Relaxed structures from a DFT study of interstitial Ag in GaN (P63mc)

They can include metastable forms and reference structures, such as a clean host or a free molecule. Learned potentials proposed many of the starting structures, and made any amorphous part.

A periodic cell (AgGa36N36, charge +1), relaxed in r2SCAN:
73
Lattice="9.5516 0 0 4.7758 8.2719 0 0 0 10.3689" pbc="T T T"
Ga 4.781 4.562 0.003
Ga 9.558 7.339 0.004
Ag 9.564 0.836 0.925
N 3.182 1.814 1.948
N 6.375 1.815 1.947
N 4.778 4.57 1.943
N 7.973 4.568 1.94
N 11.135 4.568 1.936
N 9.554 7.334 1.944
N 6.384 7.335 1.959
N 12.726 7.337 1.954
Ga 4.779 0.9 2.573
Ga 3.183 3.658 2.576
Ga 6.372 3.658 2.577
Ga 4.778 6.398 2.589
Ga 7.977 6.404 2.578
Ga 11.133 6.405 2.578
N 9.554 1.847 2.73
Ga 9.554 3.721 2.674
Ga 1.715 0.883 2.785
Ga 7.845 0.885 2.781
N 4.783 0.902 4.521
N 3.196 3.662 4.522
N 6.367 3.662 4.524
N 4.783 6.413 4.533
N 7.971 6.427 4.519
N 11.147 6.428 4.519
N 1.671 0.867 4.716
N 7.896 0.869 4.712
N 9.558 3.752 4.658
Ga 9.558 1.84 4.99
Ga 3.246 1.849 5.201
Ga 6.32 1.849 5.2
Ga 4.781 4.578 5.174
Ga 7.926 4.612 5.163
Ga 11.189 4.612 5.164
Ga 6.382 7.282 5.192
Ga 9.559 7.343 5.17
Ga 12.737 7.284 5.192
N 3.232 1.845 7.131
N 6.321 1.847 7.13
N 4.777 4.569 7.129
N 7.901 4.615 7.099
N 11.202 4.612 7.1
N 6.367 7.277 7.124
N 9.554 7.34 7.13
N 12.743 7.279 7.125
N 9.552 1.845 7.215
Ga 1.682 0.843 7.586
Ga 7.871 0.845 7.589
Ga 9.551 3.821 7.562
Ga 4.777 0.9 7.805
Ga 3.196 3.665 7.786
Ga 6.358 3.666 7.785
Ga 4.778 6.39 7.777
Ga 7.968 6.42 7.778
Ga 11.141 6.419 7.778
Ga 9.558 1.956 9.299
N 1.657 0.875 9.578
N 7.909 0.879 9.58
N 9.555 3.798 9.568
N 4.782 0.902 9.747
N 3.183 3.656 9.733
N 6.379 3.656 9.732
N 4.783 6.398 9.726
N 7.984 6.407 9.719
N 11.133 6.409 9.721
Ga 6.409 7.294 10.323
Ga 12.709 7.297 10.322
Ga 3.177 1.817 10.359
Ga 6.386 1.817 10.359
Ga 7.97 4.57 10.359
Ga 11.142 4.572 10.356

A periodic cell (AgGa36N36, charge +3), relaxed in r2SCAN:
73
Lattice="9.5516 0 0 4.7758 8.2719 0 0 0 10.3689" pbc="T T T"
Ga 6.38 1.834 0.001
Ag 9.586 0.672 0.914
N 3.189 1.824 1.947
N 4.775 4.574 1.932
N 7.958 4.589 1.94
N 11.137 4.581 1.936
N 9.554 7.343 1.937
N 6.369 7.352 1.946
N 6.383 1.825 1.953
N 12.726 7.351 1.959
Ga 4.785 0.903 2.579
N 9.544 1.861 2.578
Ga 3.188 3.668 2.575
Ga 6.364 3.664 2.581
Ga 9.552 3.748 2.646
Ga 4.768 6.385 2.599
Ga 7.982 6.426 2.583
Ga 11.128 6.415 2.584
Ga 1.733 0.911 2.779
Ga 7.836 0.891 2.799
N 4.777 0.905 4.524
N 3.194 3.664 4.517
N 6.359 3.663 4.524
N 4.775 6.414 4.532
N 7.966 6.433 4.519
N 11.141 6.426 4.519
N 9.551 3.698 4.622
N 1.626 0.894 4.691
N 7.919 0.887 4.713
Ga 9.545 1.839 5.175
Ga 3.246 1.859 5.195
Ga 6.322 1.853 5.207
Ga 4.78 4.583 5.178
Ga 7.924 4.61 5.151
Ga 11.191 4.608 5.151
Ga 6.371 7.288 5.184
Ga 9.557 7.348 5.173
Ga 12.732 7.291 5.198
N 3.229 1.84 7.119
N 6.33 1.841 7.143
N 4.773 4.569 7.128
N 7.909 4.604 7.088
N 11.189 4.604 7.084
N 6.368 7.282 7.115
N 9.555 7.34 7.124
N 12.74 7.288 7.131
N 9.558 1.842 7.24
Ga 1.701 0.833 7.615
Ga 7.873 0.841 7.626
Ga 9.551 3.828 7.603
Ga 4.782 0.893 7.796
Ga 3.192 3.662 7.773
Ga 6.357 3.665 7.779
Ga 4.779 6.391 7.768
Ga 7.975 6.414 7.757
Ga 11.137 6.415 7.763
Ga 9.583 1.958 9.344
N 1.667 0.865 9.59
N 7.924 0.893 9.637
N 9.555 3.787 9.598
N 4.788 0.906 9.74
N 3.176 3.654 9.721
N 6.377 3.661 9.726
N 4.782 6.405 9.721
N 8.003 6.391 9.701
N 11.122 6.402 9.709
Ga 6.44 7.258 10.294
Ga 12.682 7.27 10.317
Ga 3.193 1.825 10.361
Ga 4.779 4.565 10.36
Ga 7.967 4.57 10.359
Ga 11.149 4.577 10.359
Ga 9.56 7.344 10.366

A periodic cell (AgGa36N36, charge +2, atomic moments summing to 0.8 μB), relaxed in r2SCAN:
73
Lattice="9.5516 0 0 4.7758 8.2719 0 0 0 10.3689" pbc="T T T"
Ag 9.57 0.651 0.915
N 3.18 1.824 1.946
N 6.377 1.825 1.948
N 4.777 4.572 1.933
N 7.963 4.583 1.94
N 11.141 4.581 1.937
N 9.554 7.342 1.937
N 6.378 7.344 1.954
N 12.73 7.348 1.956
Ga 4.779 0.905 2.573
N 9.549 1.873 2.58
Ga 3.188 3.667 2.576
Ga 6.366 3.667 2.578
Ga 4.776 6.384 2.597
Ga 7.981 6.419 2.581
Ga 11.129 6.418 2.58
Ga 9.553 3.764 2.663
Ga 1.729 0.898 2.782
Ga 7.832 0.897 2.784
N 4.781 0.906 4.519
N 3.195 3.664 4.519
N 6.365 3.666 4.521
N 4.782 6.415 4.533
N 7.97 6.431 4.52
N 11.147 6.43 4.519
N 9.555 3.703 4.631
N 1.628 0.893 4.695
N 7.931 0.894 4.699
Ga 9.554 1.844 5.183
Ga 3.242 1.854 5.197
Ga 6.322 1.855 5.199
Ga 4.78 4.579 5.176
Ga 7.926 4.608 5.156
Ga 11.187 4.607 5.156
Ga 6.377 7.289 5.186
Ga 9.559 7.348 5.169
Ga 12.739 7.292 5.19
N 3.227 1.843 7.125
N 6.329 1.845 7.129
N 4.776 4.571 7.127
N 7.912 4.608 7.091
N 11.191 4.605 7.092
N 6.368 7.287 7.119
N 9.555 7.344 7.123
N 12.741 7.29 7.124
N 9.553 1.842 7.246
Ga 1.697 0.84 7.62
Ga 7.861 0.843 7.625
Ga 9.551 3.83 7.608
Ga 4.779 0.901 7.797
Ga 3.194 3.666 7.777
Ga 6.359 3.668 7.778
Ga 4.778 6.393 7.768
Ga 7.973 6.419 7.759
Ga 11.137 6.418 7.761
Ga 9.564 1.946 9.352
N 1.663 0.872 9.599
N 7.912 0.882 9.614
N 9.556 3.779 9.602
N 4.784 0.904 9.741
N 3.181 3.657 9.726
N 6.38 3.658 9.726
N 4.783 6.402 9.721
N 8.002 6.393 9.703
N 11.12 6.397 9.707
Ga 6.438 7.259 10.3
Ga 12.681 7.266 10.308
Ga 3.19 1.825 10.358
Ga 6.375 1.827 10.361
Ga 4.781 4.56 10.361
Ga 7.965 4.568 10.36
Ga 11.148 4.571 10.359
Ga 9.559 7.343 10.365

A periodic cell (AgGa70N70, charge +1), relaxed in r2SCAN:
141
Lattice="9.5516 5.5146 -5.1844 3.1839 11.0292 5.1844 11.1435 -2.7573 5.1844" pbc="T T T"
Ag 9.551 6.324 -4.25
N 7.936 4.595 -3.223
N 11.159 4.602 -3.219
Ga 6.35 3.662 -2.578
Ga 9.549 3.678 -2.575
N 9.55 7.384 -2.477
Ga 7.839 6.426 -2.396
Ga 11.263 6.432 -2.389
N 1.658 0.896 -0.772
N 6.355 3.665 -0.628
N 9.549 3.697 -0.632
N 12.745 3.682 -0.648
N 15.922 3.678 -0.638
N 14.35 6.441 -0.626
N 12.737 9.193 -0.616
N 11.154 11.959 -0.629
N 7.879 6.392 -0.489
N 11.231 6.4 -0.481
N 9.556 9.28 -0.537
Ga 9.55 7.364 -0.106
Ga 3.182 1.843 0.011
Ga 6.357 1.838 0.014
Ga 9.525 1.857 -0.036
Ga 12.767 1.855 -0.042
Ga 4.772 4.595 0.015
Ga 14.331 4.603 0.001
Ga 17.514 4.597 0
Ga 15.937 7.354 0.013
Ga 7.946 10.13 0.037
Ga 11.162 10.131 0.049
Ga 14.329 10.108 0.021
Ga 12.74 12.863 0.012
Ga 7.941 4.564 0.057
Ga 11.157 4.565 0.051
Ga 6.325 7.357 0.062
Ga 12.786 7.371 0.071
N 9.501 1.879 1.907
N 12.792 1.885 1.904
N 19.113 7.346 1.949
N 9.548 7.354 1.922
N 4.773 -0.913 1.955
N 3.191 1.838 1.967
N 6.367 1.842 1.964
N 15.92 1.841 1.954
N 1.588 4.593 1.956
N 4.767 4.59 1.968
N 7.945 4.586 1.994
N 11.141 4.575 1.99
N 14.334 4.609 1.951
N 17.504 4.591 1.956
N 6.348 7.348 1.997
N 12.758 7.369 2.009
N 15.937 7.357 1.967
N 7.945 10.119 1.981
N 11.162 10.118 1.995
N 14.335 10.115 1.977
N 17.511 10.108 1.959
N 9.552 12.865 1.951
N 12.742 12.875 1.966
N 15.923 12.863 1.957
Ga 11.148 1.122 2.429
Ga 4.79 0.921 2.607
Ga 7.951 0.923 2.59
Ga 14.336 0.924 2.592
Ga 3.176 3.678 2.614
Ga 6.356 3.675 2.618
Ga 9.533 3.696 2.62
Ga 12.755 3.708 2.609
Ga 15.906 3.678 2.6
Ga 4.767 6.422 2.619
Ga 7.968 6.44 2.579
Ga 11.132 6.442 2.566
Ga 14.347 6.436 2.6
Ga 17.527 6.429 2.599
Ga 6.379 9.173 2.603
Ga 9.552 9.179 2.567
Ga 12.749 9.204 2.625
Ga 15.924 9.194 2.603
Ga 19.102 9.185 2.583
Ga 7.977 11.948 2.609
Ga 17.52 11.947 2.576
Ga 11.143 11.959 2.594
Ga 14.332 11.952 2.601
Ga 15.932 14.699 2.59
Ga 20.697 6.5 2.687
Ga 11.142 -0.783 4.153
N 9.488 -1.867 4.407
N 11.149 1.061 4.41
N 7.976 0.914 4.543
N 14.321 0.915 4.546
N 7.964 6.43 4.542
N 11.135 6.427 4.527
N 14.334 6.42 4.544
N 3.187 9.184 4.536
N 6.392 9.171 4.55
N 9.547 9.185 4.527
N 19.1 9.191 4.533
N 20.668 11.925 4.527
N 11.13 11.958 4.538
N 17.523 11.954 4.523
N 6.366 3.674 4.567
N 9.544 3.678 4.562
N 12.741 3.68 4.554
N 15.905 3.671 4.553
N 4.776 6.428 4.567
N 17.523 6.423 4.55
N 12.742 9.196 4.59
N 15.916 9.196 4.575
N 7.954 11.949 4.558
N 14.329 11.956 4.571
Ga 12.73 7.324 5.143
Ga 11.118 10.12 5.148
Ga 22.242 12.81 5.147
Ga 9.55 1.845 5.189
Ga 12.746 1.848 5.194
Ga 7.957 4.601 5.19
Ga 11.142 4.595 5.179
Ga 14.325 4.589 5.198
Ga 6.379 7.333 5.188
Ga 15.923 7.332 5.154
Ga 9.552 7.352 5.17
Ga 4.818 10.059 5.154
Ga 7.973 10.11 5.187
Ga 14.329 10.122 5.186
Ga 17.533 10.126 5.151
Ga 20.689 10.092 5.185
Ga 19.099 12.872 5.186
N 11.142 4.58 7.132
N 14.327 4.584 7.147
N 12.727 7.298 7.095
N 15.923 7.305 7.103
N 9.554 7.357 7.126
N 11.098 10.129 7.097
N 17.555 10.131 7.1
N 14.328 10.136 7.235
Ga 12.617 9.117 7.626
Ga 16.038 9.122 7.635
Ga 12.735 3.674 7.787
Ga 11.12 6.407 7.757
Ga 14.325 6.416 7.763
Ga 9.532 9.187 7.778

A periodic cell (AgGa70N70, charge +2, atomic moments summing to 0.8 μB), relaxed in r2SCAN:
141
Lattice="9.5516 5.5146 -5.1844 3.1839 11.0292 5.1844 11.1435 -2.7573 5.1844" pbc="T T T"
Ag 9.553 6.15 -4.265
N 7.939 4.593 -3.225
N 11.152 4.599 -3.221
Ga 6.342 3.656 -2.575
Ga 9.547 3.653 -2.563
N 9.547 7.397 -2.621
Ga 7.817 6.422 -2.402
Ga 11.283 6.427 -2.396
N 1.658 0.888 -0.755
N 6.362 3.665 -0.628
N 9.547 3.686 -0.627
N 12.738 3.681 -0.643
N 15.918 3.671 -0.634
N 14.336 6.434 -0.623
N 9.555 9.222 -0.558
N 12.738 9.184 -0.617
N 11.147 11.941 -0.626
N 7.921 6.408 -0.506
N 11.186 6.412 -0.499
Ga 3.192 1.84 0.008
Ga 6.362 1.833 0.016
Ga 9.526 1.844 -0.026
Ga 12.759 1.848 -0.035
Ga 4.775 4.589 0.017
Ga 14.327 4.597 0.006
Ga 17.502 4.595 0.001
Ga 9.55 7.358 0.027
Ga 15.928 7.352 0.014
Ga 7.942 10.113 0.029
Ga 11.165 10.113 0.043
Ga 14.332 10.102 0.022
Ga 12.739 12.845 0.015
Ga 7.946 4.561 0.054
Ga 11.15 4.559 0.05
Ga 6.33 7.353 0.059
Ga 12.776 7.367 0.07
N 9.503 1.876 1.918
N 12.786 1.88 1.912
N 4.771 -0.916 1.959
N 3.189 1.838 1.966
N 6.367 1.838 1.965
N 15.918 1.836 1.957
N 1.593 4.592 1.957
N 4.77 4.587 1.967
N 7.945 4.587 1.988
N 11.14 4.579 1.987
N 14.333 4.604 1.954
N 17.502 4.591 1.958
N 6.356 7.336 1.991
N 9.548 7.348 1.977
N 19.106 7.343 1.95
N 12.749 7.358 2.005
N 15.93 7.352 1.969
N 7.956 10.11 1.971
N 11.155 10.108 1.988
N 14.329 10.109 1.978
N 17.508 10.105 1.968
N 9.554 12.863 1.951
N 12.738 12.864 1.968
N 15.918 12.864 1.962
Ga 11.147 1.112 2.444
Ga 4.794 0.917 2.61
Ga 7.95 0.921 2.595
Ga 14.333 0.919 2.594
Ga 3.185 3.68 2.617
Ga 6.357 3.671 2.619
Ga 9.532 3.698 2.623
Ga 12.753 3.704 2.61
Ga 15.899 3.671 2.602
Ga 4.769 6.417 2.618
Ga 7.96 6.426 2.609
Ga 11.141 6.431 2.599
Ga 14.342 6.43 2.605
Ga 17.515 6.432 2.602
Ga 6.391 9.161 2.594
Ga 9.553 9.183 2.597
Ga 12.745 9.195 2.627
Ga 15.919 9.19 2.607
Ga 19.098 9.186 2.587
Ga 7.979 11.941 2.606
Ga 11.139 11.947 2.597
Ga 14.331 11.943 2.605
Ga 17.516 11.945 2.582
Ga 15.936 14.695 2.597
Ga 20.698 6.534 2.675
Ga 11.144 -0.798 4.185
N 9.489 -1.872 4.43
N 11.148 1.041 4.436
N 7.968 0.908 4.547
N 14.324 0.909 4.547
N 11.141 6.419 4.548
N 14.335 6.415 4.549
N 3.185 9.174 4.54
N 6.416 9.153 4.542
N 9.553 9.183 4.545
N 19.098 9.173 4.536
N 17.515 11.946 4.529
N 20.646 11.907 4.523
N 11.131 11.95 4.541
N 6.366 3.669 4.566
N 9.545 3.672 4.564
N 12.744 3.674 4.555
N 15.916 3.664 4.554
N 4.777 6.422 4.566
N 7.967 6.419 4.56
N 17.518 6.414 4.552
N 12.743 9.19 4.593
N 15.915 9.189 4.579
N 7.958 11.943 4.556
N 14.326 11.948 4.574
Ga 4.849 10.019 5.129
Ga 22.211 12.774 5.125
Ga 9.541 1.842 5.188
Ga 12.752 1.846 5.193
Ga 7.956 4.589 5.2
Ga 11.143 4.584 5.185
Ga 14.329 4.583 5.197
Ga 6.38 7.318 5.194
Ga 9.555 7.346 5.18
Ga 12.735 7.321 5.155
Ga 15.922 7.327 5.161
Ga 7.982 10.107 5.193
Ga 11.125 10.116 5.159
Ga 14.329 10.115 5.194
Ga 17.531 10.117 5.152
Ga 20.682 10.076 5.187
Ga 19.086 12.866 5.19
N 11.142 4.572 7.136
N 14.33 4.58 7.147
N 12.726 7.296 7.109
N 15.929 7.299 7.113
N 9.55 7.354 7.132
N 11.102 10.123 7.11
N 17.555 10.123 7.104
N 14.33 10.129 7.245
Ga 12.621 9.116 7.634
Ga 16.038 9.118 7.638
Ga 12.739 3.677 7.789
Ga 11.115 6.4 7.753
Ga 14.327 6.41 7.762
Ga 9.531 9.183 7.783

A periodic cell (AgGa36N36, charge +1), relaxed in r2SCAN:
73
Lattice="9.5516 0 0 4.7758 8.2719 0 0 0 10.3689" pbc="T T T"
Ga 9.536 1.858 0.038
Ga 4.765 4.629 0.031
Ga 7.955 4.601 0.039
Ga 11.135 4.609 0.038
Ga 6.343 7.358 0.022
Ga 12.742 7.355 0.034
Ga 4.6 0.835 1.434
N 3.061 1.896 1.784
N 6.396 1.875 1.81
N 9.527 7.243 1.785
N 9.541 1.856 1.981
N 4.767 4.604 1.978
N 7.957 4.604 1.981
N 11.141 4.61 1.978
N 6.357 7.364 1.971
N 12.725 7.366 1.98
Ga 1.588 0.933 2.594
Ga 7.964 0.934 2.591
Ga 3.179 3.667 2.593
Ga 6.369 3.702 2.591
Ga 9.551 3.692 2.614
Ga 4.765 6.443 2.617
Ga 7.955 6.45 2.595
Ga 11.12 6.459 2.592
Ag 5.297 1.249 3.531
N 1.618 0.944 4.548
N 7.981 6.47 4.549
N 7.971 0.959 4.576
N 3.193 3.672 4.555
N 6.395 3.696 4.577
N 9.564 3.7 4.555
N 4.777 6.449 4.556
N 11.13 6.469 4.555
Ga 9.579 1.866 5.183
Ga 4.784 4.61 5.189
Ga 7.984 4.632 5.184
Ga 11.154 4.618 5.168
Ga 6.372 7.371 5.177
Ga 12.739 7.377 5.188
Ga 3.115 1.891 5.333
Ga 9.549 7.292 5.333
N 4.768 0.93 5.41
Ga 6.532 1.951 5.479
N 9.536 1.859 7.13
N 4.772 4.614 7.138
N 7.956 4.597 7.131
N 11.132 4.605 7.113
N 6.351 7.361 7.123
N 12.734 7.367 7.137
N 3.096 1.893 7.301
N 9.541 7.272 7.303
N 6.427 1.892 7.38
Ga 4.749 0.919 7.616
Ga 1.527 0.907 7.782
Ga 8.014 0.902 7.828
Ga 3.168 3.748 7.78
Ga 9.549 3.692 7.78
Ga 6.364 3.761 7.827
Ga 4.767 6.447 7.783
Ga 7.901 6.41 7.782
Ga 11.182 6.409 7.781
N 1.513 0.898 9.714
N 9.547 3.692 9.744
N 3.176 3.767 9.713
N 4.766 6.449 9.741
N 7.886 6.404 9.714
N 11.201 6.41 9.714
N 4.737 0.915 9.803
N 7.99 0.903 9.755
N 6.355 3.743 9.754
Ga 3.024 1.943 10.153
Ga 6.432 1.897 10.189
Ga 9.545 7.19 10.155

A periodic cell (AgGa36N36, charge +1), relaxed in r2SCAN:
73
Lattice="9.5516 0 0 4.7758 8.2719 0 0 0 10.3689" pbc="T T T"
Ga 7.96 4.594 0.005
Ga 11.155 4.596 0.005
Ga 9.558 7.359 0.004
Ag 0.004 0.008 1.094
N 3.207 1.847 1.942
N 6.346 1.849 1.943
N 4.778 4.564 1.942
N 7.964 4.595 1.95
N 11.145 4.594 1.948
N 9.554 7.348 1.948
N 9.549 1.963 2.016
N 6.471 7.281 2.014
N 12.638 7.288 2.019
Ga 4.777 0.911 2.589
Ga 3.182 3.675 2.59
Ga 6.375 3.676 2.59
Ga 9.555 3.74 2.633
Ga 8.017 6.4 2.633
Ga 11.094 6.401 2.631
Ga 1.687 0.971 2.684
Ga 7.866 0.972 2.685
Ga 4.777 6.32 2.682
N 4.782 0.921 4.535
N 3.191 3.678 4.536
N 6.374 3.678 4.536
N 1.607 0.925 4.591
N 7.958 0.926 4.591
N 9.558 3.691 4.569
N 4.783 6.425 4.59
N 7.977 6.43 4.568
N 11.14 6.43 4.567
Ga 3.21 1.851 5.198
Ga 6.355 1.851 5.198
Ga 9.558 1.853 5.189
Ga 4.782 4.575 5.198
Ga 7.958 4.593 5.188
Ga 11.158 4.594 5.189
Ga 6.384 7.348 5.19
Ga 12.732 7.348 5.189
Ga 9.558 7.364 5.189
N 3.196 1.841 7.136
N 6.358 1.842 7.136
N 9.553 1.843 7.137
N 4.778 4.58 7.137
N 7.951 4.587 7.125
N 11.156 4.587 7.125
N 6.375 7.346 7.137
N 12.732 7.347 7.137
N 9.553 7.362 7.125
Ga 1.602 0.921 7.737
Ga 7.952 0.922 7.737
Ga 9.553 3.695 7.725
Ga 4.778 6.421 7.739
Ga 7.978 6.421 7.727
Ga 11.128 6.422 7.726
Ga 4.778 0.918 7.78
Ga 3.187 3.673 7.78
Ga 6.369 3.673 7.78
N 1.623 0.934 9.686
N 4.782 0.915 9.731
N 7.943 0.936 9.688
N 3.185 3.68 9.731
N 6.378 3.68 9.731
N 9.557 3.763 9.673
N 4.785 6.407 9.689
N 8.036 6.393 9.675
N 11.083 6.396 9.675
Ga 9.561 1.998 10.233
Ga 6.509 7.277 10.24
Ga 12.611 7.277 10.234
Ga 3.199 1.845 10.361
Ga 6.365 1.844 10.362
Ga 4.781 4.586 10.362

A periodic cell (AgGa36N36, charge +2, net moment 1 μB), relaxed in HSE06:
73
Lattice="9.5516 0 0 4.7758 8.2719 0 0 0 10.3689" pbc="T T T"
Ag 9.566 0.63 0.919
N 3.18 1.824 1.948
N 6.377 1.827 1.95
N 4.777 4.574 1.937
N 7.965 4.583 1.94
N 11.14 4.582 1.938
N 9.554 7.341 1.935
N 6.375 7.349 1.953
N 12.734 7.353 1.952
Ga 4.779 0.904 2.57
N 9.549 1.873 2.569
Ga 3.188 3.668 2.577
Ga 6.366 3.669 2.58
Ga 4.777 6.388 2.597
Ga 7.977 6.422 2.575
Ga 11.134 6.421 2.574
Ga 9.554 3.77 2.664
Ga 1.736 0.894 2.784
Ga 7.823 0.894 2.785
N 4.781 0.907 4.518
N 3.195 3.667 4.521
N 6.368 3.667 4.524
N 4.781 6.414 4.534
N 7.971 6.431 4.516
N 11.145 6.429 4.515
N 9.556 3.703 4.628
N 1.626 0.897 4.692
N 7.934 0.896 4.696
Ga 9.555 1.848 5.188
Ga 3.241 1.856 5.198
Ga 6.322 1.855 5.2
Ga 4.781 4.579 5.177
Ga 7.928 4.609 5.16
Ga 11.186 4.608 5.16
Ga 6.377 7.29 5.183
Ga 9.558 7.348 5.167
Ga 12.737 7.291 5.184
N 3.224 1.842 7.126
N 6.33 1.843 7.131
N 4.776 4.572 7.128
N 7.91 4.609 7.096
N 11.194 4.608 7.096
N 6.368 7.289 7.117
N 9.554 7.345 7.121
N 12.74 7.29 7.119
N 9.553 1.845 7.253
Ga 1.698 0.838 7.629
Ga 7.859 0.84 7.633
Ga 9.552 3.838 7.608
Ga 4.778 0.9 7.795
Ga 3.196 3.667 7.78
Ga 6.357 3.667 7.781
Ga 4.777 6.394 7.767
Ga 7.973 6.421 7.755
Ga 11.135 6.421 7.758
Ga 9.562 1.943 9.348
N 1.652 0.875 9.611
N 7.92 0.88 9.62
N 9.557 3.773 9.602
N 4.785 0.907 9.742
N 3.184 3.655 9.729
N 6.38 3.656 9.73
N 4.784 6.402 9.72
N 8.002 6.393 9.701
N 11.119 6.394 9.704
Ga 6.439 7.256 10.298
Ga 12.681 7.259 10.302
Ga 3.187 1.822 10.358
Ga 6.38 1.824 10.36
Ga 4.781 4.562 10.363
Ga 7.966 4.567 10.358
Ga 11.15 4.568 10.357
Ga 9.559 7.343 10.36

A periodic cell (AgGa36N36, charge +1), relaxed in HSE06:
73
Lattice="9.5516 0 0 4.7758 8.2719 0 0 0 10.3689" pbc="T T T"
Ga 4.782 4.564 0
Ag 9.563 0.822 0.927
N 6.374 1.814 1.949
N 4.778 4.572 1.942
N 7.973 4.568 1.94
N 11.134 4.567 1.936
N 9.554 7.331 1.94
N 3.181 1.812 1.95
N 6.381 7.342 1.96
N 12.729 7.343 1.954
Ga 4.779 0.897 2.571
Ga 3.184 3.658 2.572
Ga 6.372 3.659 2.574
Ga 4.779 6.401 2.587
Ga 7.973 6.406 2.572
Ga 11.137 6.406 2.57
N 9.552 1.839 2.722
Ga 9.554 3.715 2.669
Ga 1.716 0.885 2.792
Ga 7.841 0.886 2.786
N 4.782 0.902 4.52
N 3.196 3.663 4.521
N 6.368 3.663 4.522
N 4.782 6.412 4.532
N 7.971 6.426 4.516
N 11.146 6.426 4.514
N 1.672 0.87 4.719
N 7.893 0.87 4.714
N 9.559 3.751 4.652
Ga 9.557 1.84 4.981
Ga 6.317 1.85 5.204
Ga 3.247 1.85 5.205
Ga 4.782 4.577 5.172
Ga 7.929 4.612 5.165
Ga 11.187 4.612 5.165
Ga 6.382 7.283 5.19
Ga 9.559 7.341 5.167
Ga 12.734 7.284 5.189
N 3.231 1.845 7.135
N 6.322 1.845 7.134
N 4.777 4.571 7.127
N 7.901 4.617 7.101
N 11.204 4.615 7.101
N 6.366 7.281 7.124
N 9.554 7.34 7.127
N 12.741 7.281 7.123
N 9.552 1.847 7.23
Ga 1.685 0.844 7.598
Ga 7.869 0.844 7.6
Ga 9.552 3.829 7.562
Ga 4.777 0.897 7.803
Ga 3.198 3.667 7.785
Ga 6.357 3.667 7.784
Ga 4.778 6.392 7.777
Ga 7.968 6.423 7.776
Ga 11.14 6.422 7.775
Ga 9.558 1.954 9.296
N 1.65 0.875 9.59
N 7.916 0.879 9.591
N 9.557 3.792 9.57
N 4.783 0.905 9.748
N 3.185 3.654 9.733
N 6.38 3.655 9.732
N 4.783 6.4 9.726
N 7.985 6.406 9.719
N 11.133 6.406 9.72
Ga 6.41 7.289 10.324
Ga 12.707 7.291 10.322
Ga 3.176 1.817 10.36
Ga 6.387 1.818 10.359
Ga 7.971 4.569 10.357
Ga 11.145 4.569 10.355
Ga 9.559 7.34 10.367

A periodic cell (AgGa36N36, net moment 1 μB), relaxed in HSE06:
73
Lattice="9.5516 0 0 4.7758 8.2719 0 0 0 10.3689" pbc="T T T"
Ag 9.564 0.823 0.941
N 6.374 1.815 1.949
N 4.78 4.57 1.94
N 7.977 4.566 1.94
N 11.133 4.565 1.937
N 9.555 7.33 1.941
N 3.184 1.813 1.951
N 6.386 7.337 1.965
N 12.726 7.338 1.959
Ga 4.779 0.895 2.57
Ga 3.184 3.658 2.572
Ga 6.374 3.658 2.573
Ga 4.779 6.398 2.587
Ga 7.976 6.403 2.576
Ga 11.135 6.403 2.574
Ga 9.555 3.714 2.679
Ga 1.715 0.885 2.792
Ga 7.845 0.886 2.786
N 9.555 1.843 2.752
N 4.782 0.898 4.518
N 3.196 3.665 4.52
N 6.367 3.664 4.521
N 4.781 6.412 4.532
N 7.971 6.426 4.519
N 11.144 6.427 4.519
N 1.674 0.869 4.722
N 7.89 0.869 4.716
N 9.558 3.758 4.665
Ga 9.557 1.842 4.993
Ga 6.315 1.85 5.198
Ga 3.249 1.85 5.199
Ga 4.782 4.577 5.173
Ga 7.925 4.614 5.167
Ga 11.19 4.614 5.168
Ga 6.382 7.283 5.188
Ga 9.558 7.341 5.17
Ga 12.734 7.284 5.188
N 3.237 1.85 7.125
N 6.317 1.85 7.125
N 4.778 4.571 7.126
N 7.902 4.617 7.101
N 11.204 4.615 7.102
N 6.367 7.28 7.118
N 9.554 7.34 7.131
N 12.741 7.281 7.119
N 9.552 1.846 7.214
Ga 1.687 0.847 7.587
Ga 7.868 0.848 7.59
Ga 9.552 3.819 7.562
Ga 4.778 0.9 7.805
Ga 3.197 3.666 7.785
Ga 6.358 3.666 7.785
Ga 4.778 6.393 7.775
Ga 7.965 6.422 7.782
Ga 11.144 6.422 7.782
Ga 9.558 1.947 9.311
N 1.668 0.878 9.568
N 7.896 0.88 9.571
N 9.555 3.796 9.56
N 4.78 0.902 9.748
N 3.183 3.656 9.732
N 6.379 3.656 9.732
N 4.781 6.392 9.72
N 7.979 6.407 9.723
N 11.135 6.407 9.725
Ga 6.401 7.303 10.322
Ga 12.713 7.304 10.321
Ga 3.175 1.816 10.358
Ga 6.386 1.815 10.357
Ga 4.781 4.562 10.366
Ga 7.974 4.568 10.355
Ga 11.14 4.567 10.354
Ga 9.557 7.338 10.367
